Relaxed structures: Tl2Ga2SSe3

In Tl2Ga2SSe3, a fraction x of the Ga atoms was replaced by Al. Every composition used one cell of 24 atoms with 6 of these sites, and the atoms and the lattice relaxed.

Tl2Ga2SSe3 (P3m1), relaxed in PBE+D3(BJ):
{"group": "P3m1", "cell": {"a": 3.91, "c": 16.332}, "sites": [["Ga", "1a", 0, 0, 0.8362], ["Ga", "1c", "2/3", "1/3", 0.1661], ["S", "1a", 0, 0, 0.4063], ["Se", "1a", 0, 0, 0.098], ["Se", "1c", "2/3", "1/3", 0.5861], ["Se", "1c", "2/3", "1/3", 0.9046], ["Tl", "1a", 0, 0, 0.675], ["Tl", "1c", "2/3", "1/3", 0.3278]]}

Tl2Al2SSe3 (P3m1), relaxed in PBE+D3(BJ):
{"group": "P3m1", "cell": {"a": 3.865, "c": 16.504}, "sites": [["Al", "1a", 0, 0, 0.8351], ["Al", "1c", "2/3", "1/3", 0.1669], ["S", "1a", 0, 0, 0.4068], ["Se", "1a", 0, 0, 0.1001], ["Se", "1c", "2/3", "1/3", 0.5858], ["Se", "1c", "2/3", "1/3", 0.9024], ["Tl", "1a", 0, 0, 0.6758], ["Tl", "1c", "2/3", "1/3", 0.327]]}
